Triclinic Ba2Sr2Ti2Te3Se5 from first principles

This crystal was built from BaSrTiSe4 (P21/m) by replacing 37.5% of the Se by Te in an ordered pattern.

We optimised the atoms and lattice with plane-wave HSE06 in our DFT code. We then ran G0W0@r2SCAN (VASP) on the result. For comparison we relaxed it with r2SCAN (our DFT code).

Computing times, on virtual CPUs of a shared AMD EPYC server
Method | k-points | One run
HSE06 (our DFT code) | 2×2×2 | 1.8 min on 2 CPUs
r2SCAN (our DFT code) | 4×4×3 | 2.6 min on 2 CPUs
GLLB-SC (GPAW) | 4×4×3 | not given
G0W0@r2SCAN (VASP) | 2×2×2 | not given
evGW0@r2SCAN (VASP) | 2×2×1 | not given
One run is the wall time to compute the 14-atom cell from scratch, at fixed geometry with those k-points, plus any analysis of its bands, orbitals and charges, which differs between methods. Semilocal runs correct the energies, forces and stresses of HSE06 (our DFT code) for a coarse k-mesh, and a single run's time leaves them out.

The G0W0@r2SCAN k-mesh misses a band edge, which was reached by a step of 0.10 eV along the r2SCAN bands. Spin-orbit coupling is left out of the properties listed below, though the crystal holds Te. The HSE06 k-mesh is coarse, which can put its gap about 0.05 eV off.

The crystal is triclinic (P1). Its primitive cell in extended XYZ format, in Å:
14
Lattice="7.3258 0.3195 -0.0192 0.3157 7.454 0.1227 -2.8999 0.0236 8.7127" pbc="T T T"
Ti 3.19 5.811 7.201
Ti 1.456 1.848 1.687
Se 6.722 6.051 0.728
Se -2.026 1.695 8.135
Se -0.436 1.708 3.113
Se 3.281 7.568 2.327
Se 1.735 4.012 6.784
Te 5.165 5.789 5.513
Te 1.373 0.382 6.394
Te 3.075 3.875 2.145
Sr -0.499 6.054 8.393
Sr 5.221 1.812 0.474
Ba 0.791 5.845 3.799
Ba 4.143 2.131 5.02

Property | Method and value
Band gap (eV) | HSE06 gives 2.52, G0W0@r2SCAN gives 3.00, r2SCAN gives 1.93
Formation energy (eV/atom) | HSE06 gives −1.686, r2SCAN gives −1.752
Volume per atom (Å³) | HSE06 gives 33.88, r2SCAN gives 33.89
Harmonic-mean electron mass (m_e) | r2SCAN gives 2.084

In HSE06 the gap is direct. The self-consistent evGW0@r2SCAN in the program VASP gives a band gap of 3.19 eV. PBEsol in our DFT code disagrees on the harmonic-mean electron mass, giving 1.296 m_e.

At 0 K, HSE06 finds no imaginary vibration at the zone centre.